Relaxed structures: InAlN2

The amount of Si in InAlN2 was varied, by putting it in place of one Al atom (site 2 of 3) in cells of 36 and 24 atoms. In each cell the atoms and the lattice relaxed.

Si substituting for Al (site 2 of 3) in InAlN2 (Cm), 11.1% Si, relaxed in r2SCAN (VASP):
36
Lattice="6.0816 4.9359 -0.0475 -6.0816 4.9359 0.0475 -2.021 0 7.7026" pbc="T T T"
In 3.25 3.291 0.303
In 3.253 6.567 0.319
In -2.829 4.95 0.366
Al 0.428 1.651 0.771
Al 0.428 4.93 0.771
Al 0.461 8.226 0.772
N 1.309 3.291 1.279
N -4.776 4.941 1.331
N 1.305 6.576 1.283
N -1.186 1.648 1.715
N -1.186 4.934 1.715
N -1.17 8.226 1.681
In -1.429 3.291 3.027
In 4.659 4.922 2.962
In -1.423 6.596 3.01
In 1.716 3.291 3.463
In -4.363 4.932 3.507
In 1.719 6.585 3.46
N 2.886 4.941 4.113
N -3.209 3.291 4.166
N -3.196 6.576 4.16
N -0.079 3.291 4.686
N -0.092 6.687 4.743
N -6.173 4.83 4.79
Si -0.153 8.226 5.648
Al -0.154 1.641 5.656
Al -0.154 4.94 5.656
Al -2.875 3.291 6.005
Al 3.23 4.959 5.958
Al -2.852 6.558 6.005
N -1.773 8.226 6.519
N -1.901 1.654 6.563
N -1.901 4.928 6.563
N -4.753 3.291 6.684
N 1.449 4.938 6.668
N -4.632 6.579 6.715

Si substituting for Al (site 2 of 3) in InAlN2 (Cm), 11.1% Si, relaxed in PBE (VASP):
36
Lattice="6.1325 4.9798 -0.0506 -6.1325 4.9798 0.0506 -2.0414 0 7.7617" pbc="T T T"
In 3.276 3.32 0.302
In 3.278 6.625 0.319
In -2.854 4.995 0.369
Al 0.433 1.666 0.777
Al 0.433 4.973 0.777
Al 0.466 8.3 0.778
N 1.319 3.32 1.287
N -4.818 4.986 1.343
N 1.315 6.634 1.292
N -1.195 1.662 1.729
N -1.195 4.977 1.729
N -1.179 8.3 1.693
In -1.442 3.32 3.05
In 4.694 4.965 2.981
In -1.439 6.655 3.031
In 1.727 3.32 3.491
In -4.402 4.974 3.539
In 1.731 6.645 3.488
N 2.907 4.985 4.142
N -3.237 3.32 4.198
N -3.226 6.635 4.192
N -0.082 3.32 4.724
N -6.229 4.872 4.831
N -0.097 6.747 4.781
Al -0.158 1.656 5.7
Al -0.158 4.984 5.7
Si -0.158 8.3 5.691
Al 3.257 5.005 6.001
Al -2.899 3.32 6.051
Al -2.876 6.615 6.052
N -1.919 1.669 6.612
N -1.919 4.971 6.612
N -1.789 8.3 6.568
N -4.796 3.32 6.736
N 1.46 4.982 6.716
N -4.672 6.637 6.767

Si substituting for Al (site 2 of 3) in InAlN2 (Cm), 16.7% Si, relaxed in r2SCAN (VASP):
24
Lattice="6.0703 1.6435 -0.0501 0.0023 6.5651 -0.0003 -2.0212 -3.2837 7.7306" pbc="T T T"
In 3.243 3.289 0.323
In 3.25 6.557 0.308
Al 0.459 1.637 0.781
Al 0.425 4.93 0.767
N 1.309 -0.006 1.276
N 1.298 3.29 1.273
N 4.903 3.274 1.653
N 4.884 6.576 1.657
In 4.642 1.638 2.985
In 4.662 4.93 2.972
In 1.704 -0.002 3.467
In 1.708 3.287 3.463
N 2.867 1.642 4.138
N 2.885 4.925 4.118
N -0.102 -0.098 4.776
N -0.092 3.38 4.774
Si -0.156 -1.642 5.673
Al -0.155 1.642 5.697
Al 3.222 1.66 5.979
Al 3.213 4.909 5.954
N 4.283 -0.005 6.499
N 4.171 3.294 6.533
N 1.343 -1.636 6.645
N 1.447 1.631 6.693

Si substituting for Al (site 2 of 3) in InAlN2 (Cm), 16.7% Si, relaxed in PBE (VASP):
24
Lattice="6.1219 1.6588 -0.0539 0.0026 6.6253 -0.0004 -2.0428 -3.3139 7.7884" pbc="T T T"
In 3.27 3.319 0.323
In 3.275 6.617 0.307
Al 0.465 1.652 0.788
Al 0.43 4.975 0.773
N 1.318 -0.006 1.286
N 1.309 3.32 1.282
N 4.947 3.305 1.665
N 4.926 6.637 1.665
In 4.675 1.652 3.003
In 4.697 4.977 2.989
In 1.716 -0.005 3.495
In 1.72 3.319 3.491
N 2.908 4.97 4.146
N 2.885 1.657 4.165
N -0.107 -0.099 4.812
N -0.096 3.412 4.81
Si -0.161 -1.657 5.714
Al -0.159 1.657 5.74
Al 3.248 1.675 6.02
Al 3.24 4.953 5.995
N 4.318 -0.004 6.543
N 4.204 3.324 6.577
N 1.351 -1.651 6.691
N 1.458 1.646 6.739
